Relaxed structures: PbSe

In PbSe, a fraction x of the Pb atoms was replaced by Ge. Every composition used one cell of 8 atoms with 4 of these sites, and the atoms and the lattice relaxed.

PbSe (I4/mmm), relaxed in rev-vdW-DF2 (Quantum ESPRESSO):
{"group": "I4/mmm", "cell": {"a": 4.367, "c": 6.153}, "sites": [["Pb", "2a", 0, 0, 0], ["Se", "2b", 0, 0, 0.5]]}

PbSe (I4/mmm), relaxed in LDA (GPAW):
{"group": "I4/mmm", "cell": {"a": 4.269, "c": 6.013}, "sites": [["Pb", "2a", 0, 0, 0], ["Se", "2b", 0, 0, 0.5]]}

Pb3GeSe4 (I4/mmm), unstable to distortion according to a learned potential, relaxed in LDA (GPAW):
{"group": "I4/mmm", "cell": {"a": 5.928, "c": 11.797}, "sites": [["Ge", "2a", 0, 0, 0], ["Pb", "2b", 0, 0, 0.5], ["Pb", "4d", 0, 0.5, 0.25], ["Se", "4c", 0, 0.5, 0], ["Se", "4e", 0, 0, 0.2363]]}

PbGeSe2 (I41/amd), unstable to distortion according to a learned potential, relaxed in rev-vdW-DF2 (Quantum ESPRESSO):
{"group": "I4_1/amd", "origin": 2, "cell": {"a": 5.944, "c": 11.775}, "sites": [["Ge", "4a", 0, 0.25, 0.875], ["Pb", "4b", 0, 0.25, 0.375], ["Se", "8e", 0, 0.25, 0.1127]]}

PbGeSe2 (I41/amd), unstable to distortion according to a learned potential, relaxed in LDA (GPAW):
{"group": "I4_1/amd", "origin": 2, "cell": {"a": 5.807, "c": 11.503}, "sites": [["Ge", "4a", 0, 0.25, 0.875], ["Pb", "4b", 0, 0.25, 0.375], ["Se", "8e", 0, 0.25, 0.1134]]}

PbGe3Se4 (I4/mmm), unstable to distortion according to a learned potential, relaxed in LDA (GPAW):
{"group": "I4/mmm", "cell": {"a": 5.674, "c": 11.263}, "sites": [["Ge", "2b", 0, 0, 0.5], ["Ge", "4d", 0, 0.5, 0.25], ["Pb", "2a", 0, 0, 0], ["Se", "4c", 0, 0.5, 0], ["Se", "4e", 0, 0, 0.2606]]}

GeSe (I4/mmm), relaxed in rev-vdW-DF2 (Quantum ESPRESSO):
{"group": "I4/mmm", "cell": {"a": 3.977, "c": 5.602}, "sites": [["Ge", "2a", 0, 0, 0], ["Se", "2b", 0, 0, 0.5]]}

GeSe (I4/mmm), relaxed in LDA (GPAW):
{"group": "I4/mmm", "cell": {"a": 3.895, "c": 5.491}, "sites": [["Ge", "2a", 0, 0, 0], ["Se", "2b", 0, 0, 0.5]]}
